Fe3Co3Ni4 (P3m1)

Fe3Co3Ni4 was built from Fe3Co3Pd4 (P3m1; itself made from Co by substitution) by replacing Pd by Ni.

How was it computed?
Our DFT code relaxed the cell in r2SCAN, with our DFT code's soft PAW datasets, plane waves to 500 eV, Gaussian smearing of 0.1 eV. A copy was also relaxed with the hybrid HSE06 (our DFT code).

Computing times, on virtual CPUs of a shared AMD EPYC server
Method | k-points | One run
r2SCAN (our DFT code) | 14×14×2 | 2.7 min on 2 CPUs
r2SCAN (VASP) | 14×14×2 | not given
r2SCAN+rVV10 (our DFT code) | 14×14×2 | 3.5 min on 2 CPUs
HSE12s (our DFT code) | 13×13×2 | 2.1 min on 16 CPUs
HSE06 (our DFT code) | 13×13×2 | 87 s on 16 CPUs
One run is the wall time to compute the 10-atom cell from scratch, at fixed geometry with those k-points, plus any analysis of its bands, orbitals and charges, which differs between methods.

A machine-learned potential finds that this structure, once disturbed, distorts and gains at least 7 meV per atom. r2SCAN tends to overstate a metal's moments. HSE06 tends to make a metal's bands too wide and its moments too large, so a GGA is often nearer to measurement. The density of states is a broadened average over interpolated bands, and can be 20% or more from the value at the Fermi level itself. Bulk Fe3Co3Ni4 was computed with parallel spins. At its relaxed geometry under PBEsol, the lower of two antiparallel starts ends within 15 meV per magnetic atom, so the true order is left open. That test may not hold for r2SCAN, which finds much larger moments.

What does the calculation predict?
Property | r2SCAN | HSE06
Formation energy (eV/atom) | 0.018 | −0.029
Spin moment per atom (μB) | 1.67 | 1.82
Volume per atom (Å³) | 11.01 | 11.76
Density of states at E_F (states/eV per atom) | 0.83 | 0.36

It has no band gap in r2SCAN, and the states at the Fermi level are mainly Ni d, Co d and Fe d. It has none in HSE12s or HSE06 either. VdW-DF2 in the program VASP disagrees on the density of states at E_F, giving 1.22 states/eV per atom. PBEsol in our DFT code disagrees on the density of states at E_F, giving 1.18 states/eV per atom.

What has been measured?
A sample of this composition has been made, with a cell that fits Fm-3m (Jayaraman et al., 2019).

What is known of its stability?
At 0 K, the machine-learned potential MACE-MPA-0 finds no imaginary vibration at the zone centre.

Where are the atoms?
The crystal is trigonal (P3m1). Its primitive cell in extended XYZ format, in Å:
10
Lattice="2.488 0 0 -1.244 2.1547 0 0 0 20.5318" pbc="T T T"
Fe 0 1.436 5.068
Fe 1.244 0.718 7.249
Fe 1.244 0.718 15.375
Co 0 1.436 0.991
Co 0 1.436 17.519
Co 1.244 0.718 19.515
Ni 1.244 0.718 3.004
Ni 0 1.436 9.292
Ni 1.244 0.718 11.313
Ni 0 1.436 13.334